Relaxed structures: GaAlN2

Biaxial strain was applied to GaAlN2 in the (0001) plane. Positive strain is tensile. The atoms and the rest of the lattice relaxed, so that the only stress is the imposed one.

GaAlN2 (P3m1), -3% biaxial strain in the (0001) plane, relaxed in PBEsol:
{"group": "P3m1", "cell": {"a": 3.053, "c": 15.517}, "sites": [["Al", "1a", 0, 0, 0.4982], ["Al", "1a", 0, 0, 0.8318], ["Al", "1c", "2/3", "1/3", 0.3356], ["Ga", "1a", 0, 0, 0.1681], ["Ga", "1c", "2/3", "1/3", 0.6641], ["Ga", "1c", "2/3", "1/3", 0.9976], ["N", "1a", 0, 0, 0.0431], ["N", "1a", 0, 0, 0.3765], ["N", "1a", 0, 0, 0.7103], ["N", "1c", "2/3", "1/3", 0.2141], ["N", "1c", "2/3", "1/3", 0.5386], ["N", "1c", "2/3", "1/3", 0.872]]}

GaAlN2 (P3m1), -1.5% biaxial strain in the (0001) plane, relaxed in PBEsol:
{"group": "P3m1", "cell": {"a": 3.1, "c": 15.4}, "sites": [["Al", "1a", 0, 0, 0.4988], ["Al", "1a", 0, 0, 0.8324], ["Al", "1c", "2/3", "1/3", 0.3363], ["Ga", "1a", 0, 0, 0.1689], ["Ga", "1c", "2/3", "1/3", 0.6648], ["Ga", "1c", "2/3", "1/3", 0.9983], ["N", "1a", 0, 0, 0.0424], ["N", "1a", 0, 0, 0.3758], ["N", "1a", 0, 0, 0.7095], ["N", "1c", "2/3", "1/3", 0.2134], ["N", "1c", "2/3", "1/3", 0.5379], ["N", "1c", "2/3", "1/3", 0.8713]]}

GaAlN2 (P3m1), +3% biaxial strain in the (0001) plane, other dimensions held, relaxed in PBEsol:
{"group": "P3m1", "cell": {"a": 3.242, "c": 15.28}, "sites": [["Al", "1a", 0, 0, 0.5001], ["Al", "1a", 0, 0, 0.8336], ["Al", "1c", "2/3", "1/3", 0.3376], ["Ga", "1a", 0, 0, 0.1706], ["Ga", "1c", "2/3", "1/3", 0.6664], ["Ga", "1c", "2/3", "1/3", 0], ["N", "1a", 0, 0, 0.0408], ["N", "1a", 0, 0, 0.3746], ["N", "1a", 0, 0, 0.7079], ["N", "1c", "2/3", "1/3", 0.212], ["N", "1c", "2/3", "1/3", 0.5364], ["N", "1c", "2/3", "1/3", 0.8699]]}
